Relaxed structures: Mg3VO4

In Mg3VO4, every V atom was replaced by Nb or Ta. Each began in the structure of Mg3VO4, and the atoms and the lattice relaxed within its symmetry.

Mg3VO4 (Cmmm), spin-polarized, relaxed in r2SCAN (VASP):
{"group": "Cmmm", "cell": {"a": 6.008, "b": 8.476, "c": 2.962}, "sites": [["Mg", "2a", 0, 0, 0], ["Mg", "4f", 0.25, 0.25, 0.5], ["O", "4h", 0.2407, 0, 0.5], ["O", "4i", 0, 0.2467, 0], ["V", "2b", 0, 0.5, 0]]}

Mg3VO4 (Cmmm), spin-polarized, relaxed in PBEsol (VASP):
{"group": "Cmmm", "cell": {"a": 6.01, "b": 8.47, "c": 2.941}, "sites": [["Mg", "2a", 0, 0, 0], ["Mg", "4f", 0.25, 0.25, 0.5], ["O", "4h", 0.2421, 0, 0.5], ["O", "4i", 0, 0.2478, 0], ["V", "2b", 0, 0.5, 0]]}

Mg3NbO4 (Cmmm), unstable to distortion according to a learned potential, relaxed in PBEsol (VASP) (doubtful: the cells may be in different spin or electronic states, so their differences needn't come from the stated change):
{"group": "Cmmm", "cell": {"a": 6.194, "b": 8.715, "c": 2.898}, "sites": [["Mg", "2a", 0, 0, 0], ["Mg", "4f", 0.25, 0.25, 0.5], ["Nb", "2b", 0, 0.5, 0], ["O", "4h", 0.2297, 0, 0.5], ["O", "4i", 0, 0.2424, 0]]}

Mg3TaO4 (Cmmm), held on the lattice of Mg3VO4, relaxed in r2SCAN (VASP):
{"group": "Cmmm", "cell": {"a": 6.008, "b": 8.476, "c": 2.962}, "sites": [["Mg", "2a", 0, 0, 0], ["Mg", "4f", 0.25, 0.25, 0.5], ["O", "4h", 0.2262, 0, 0.5], ["O", "4i", 0, 0.2402, 0], ["Ta", "2b", 0, 0.5, 0]]}

Mg3TaO4 (Cmmm), held on the lattice of Mg3VO4, relaxed in PBEsol (VASP):
{"group": "Cmmm", "cell": {"a": 6.01, "b": 8.47, "c": 2.941}, "sites": [["Mg", "2a", 0, 0, 0], ["Mg", "4f", 0.25, 0.25, 0.5], ["O", "4h", 0.2282, 0, 0.5], ["O", "4i", 0, 0.2411, 0], ["Ta", "2b", 0, 0.5, 0]]}
